Computed properties of Nb6CN5 (Amm2)

Nb6CN5 was modelled from Ta6CN5 (Amm2; itself made from TaN by substitution) by replacing Ta by Nb.

We optimised the atoms and lattice with plane-wave r2SCAN, keeping the symmetry. For comparison we relaxed it with PBEsol.

Computing times, on virtual CPUs of a shared Intel Xeon server
Method | k-points | One run
r2SCAN | 5×7×7 | 2.5 min on 1 CPU
PBEsol | 5×7×7 | 1.7 min on 1 CPU
r2SCAN+SOC | 5×7×7 | 2.6 min on 4 CPUs
HSE06 | 5×7×7 | 4.3 min on 6 CPUs
HSEsol | 5×7×7 | 2.9 min on 6 CPUs
PBEsol+DMFT (w2dynamics) | 8×8×6 | not given
One run is the wall time to compute the 12-atom cell from scratch, at fixed geometry with those k-points, plus any analysis of its bands, orbitals and charges, which differs between methods. DMFT's k-points and times are for primitive cells, which can have fewer atoms, and one run covers its bands and all the iterations of its loop.

The formation energy's elemental references include diamond-cubic C. The resistivity is only the part that phonons cause in a perfect, ordered crystal, by the Boltzmann equation with harmonic phonons and no thermal expansion. In tests, half of 74 compounds measured 1.1 to 2 times r2SCAN's value, or 1.2 to 2.1 times PBEsol's, in part from their defects. A quarter measured more, carbides often several times as much, and a few about a third less than was computed. The mean over directions is the inverse of the mean conductivity, and is near a polycrystal's value.

Property | r2SCAN | PBEsol
Formation energy (eV/atom) | −1.197 | −1.168
Volume per atom (Å³) | 11.58 | 11.36
Resistivity from phonons at 300 K (mean over directions), in μΩ cm | 23.1 | 19.8
Bulk modulus (GPa) | n/a | 300

It has no band gap in r2SCAN, and the states at the Fermi level are mainly Nb d. It has none in HSE06 or HSEsol either. Dynamical mean-field theory (PBEsol+DMFT in w2dynamics; U = 3.1 eV and J = 0.48 eV on Nb d; a static U of 6 eV on N p) describes the paramagnet at 600 K. Such results depend on U and J, and some true Mott insulators stay metals. The paramagnet is a Fermi liquid. It has a mass enhancement of 1.1 and no large unscreened d moment.

At 0 K, r2SCAN finds no imaginary vibration in a supercell of 96 atoms.

The crystal is orthorhombic (Amm2). Its primitive cell in fractional coordinates:
a, b, c = 5.828, 5.258, 5.258 Å; α, β, γ = 120.4°, 90°, 90°
C 0.5 0.6098 0.6098
N 0 0.388 0.0006
N 0 0.6093 0.6093
N 0 0.0006 0.388
N 0.5 0.3893 0.9977
N 0.5 0.9977 0.3893
Nb 0 0.9995 0.9995
Nb 0.2516 0.3332 0.6665
Nb 0.2516 0.6665 0.3332
Nb 0.5 0.0063 0.0063
Nb 0.7484 0.3332 0.6665
Nb 0.7484 0.6665 0.3332